Relaxed structures: MnRuFeGa

One point defect at a time was put into MnRuFeGa: Ga vacancy; Fe-on-Ga antisite. The perfect cell has 32 atoms. Its lattice was held, and the atoms relaxed.

A neutral Ga vacancy in MnRuFeGa (R3m), 32-atom cell, spin-polarized, relaxed in PBEsol:
{"group": "R3m", "cell": {"a": 8.176, "c": 19.986}, "sites": [["Fe", "3a", 0, 0, 0.1245], ["Fe", "3a", 0, 0, 0.6282], ["Fe", "9b", 0.001, 0.5005, 0.625], ["Fe", "9b", 0.1709, 0.3418, 0.4565], ["Ga", "3a", 0, 0, 0.2506], ["Ga", "9b", 0.0026, 0.5013, 0.7492], ["Ga", "9b", 0.168, 0.336, 0.5845], ["Mn", "3a", 0, 0, 0.501], ["Mn", "3a", 0, 0, 0.9997], ["Mn", "9b", 0.0023, 0.5012, 0.5], ["Mn", "9b", 0.1683, 0.3365, 0.3333], ["Ru", "3a", 0, 0, 0.3761], ["Ru", "3a", 0, 0, 0.8681], ["Ru", "9b", 0.0163, 0.5082, 0.3778], ["Ru", "9b", 0.1674, 0.3348, 0.2076]]}

A neutral Ga vacancy in MnRuFeGa (R3m), 32-atom cell, spin-polarized, relaxed in r2SCAN:
{"group": "R3m", "cell": {"a": 8.303, "c": 20.852}, "sites": [["Fe", "3a", 0, 0, 0.3738], ["Fe", "3a", 0, 0, 0.8747], ["Fe", "9b", 0.0248, 0.5124, 0.8796], ["Fe", "9b", 0.1686, 0.3371, 0.7092], ["Ga", "3a", 0, 0, 0.7485], ["Ga", "9b", 0.0002, 0.5001, 0.7477], ["Ga", "9b", 0.1683, 0.3367, 0.5828], ["Mn", "3a", 0, 0, 0.5043], ["Mn", "3a", 0, 0, 0.9962], ["Mn", "9b", 0.0001, 0.5001, 0.4996], ["Mn", "9b", 0.1678, 0.3356, 0.3366], ["Ru", "3a", 0, 0, 0.1228], ["Ru", "3a", 0, 0, 0.6235], ["Ru", "9b", 0.0039, 0.5019, 0.125], ["Ru", "9b", 0.176, 0.352, 0.955]]}

A neutral Fe-on-Ga antisite in MnRuFeGa (R3m), 32-atom cell, spin-polarized, relaxed in PBEsol (doubtful):
{"group": "R3m", "cell": {"a": 8.176, "c": 19.986}, "sites": [["Fe", "3a", 0, 0, 0.1251], ["Fe", "3a", 0, 0, 0.6278], ["Fe", "3a", 0, 0, 0.7527], ["Fe", "9b", 0.0016, 0.5008, 0.6246], ["Fe", "9b", 0.1682, 0.3363, 0.4579], ["Ga", "3a", 0, 0, 0.2505], ["Ga", "9b", 0.0014, 0.5007, 0.7492], ["Ga", "9b", 0.0016, 0.5008, 0.2501], ["Mn", "3a", 0, 0, 0.0008], ["Mn", "3a", 0, 0, 0.5002], ["Mn", "9b", 0.0024, 0.5012, 0.4992], ["Mn", "9b", 0.1669, 0.3338, 0.3331], ["Ru", "3a", 0, 0, 0.3757], ["Ru", "3a", 0, 0, 0.8762], ["Ru", "9b", 0.0007, 0.5004, 0.8745], ["Ru", "9b", 0.0049, 0.5024, 0.3753]]}

A neutral Fe-on-Ga antisite in MnRuFeGa (R3m), 32-atom cell, spin-polarized, relaxed in r2SCAN (doubtful):
{"group": "R3m", "cell": {"a": 8.303, "c": 20.852}, "sites": [["Fe", "3a", 0, 0, 0.2552], ["Fe", "3a", 0, 0, 0.3733], ["Fe", "3a", 0, 0, 0.8771], ["Fe", "9b", 0.0001, 0.5001, 0.376], ["Fe", "9b", 0.0055, 0.5027, 0.8766], ["Ga", "3a", 0, 0, 0.7481], ["Ga", "9b", 0.0007, 0.5003, 0.2486], ["Ga", "9b", 0.0011, 0.5005, 0.7474], ["Mn", "3a", 0, 0, 0.0038], ["Mn", "3a", 0, 0, 0.5], ["Mn", "9b", 0.0013, 0.5007, 0.5014], ["Mn", "9b", 0.167, 0.3341, 0.3347], ["Ru", "3a", 0, 0, 0.126], ["Ru", "3a", 0, 0, 0.6226], ["Ru", "9b", 0, 0.5, 0.6223], ["Ru", "9b", 0.0009, 0.5004, 0.1242]]}
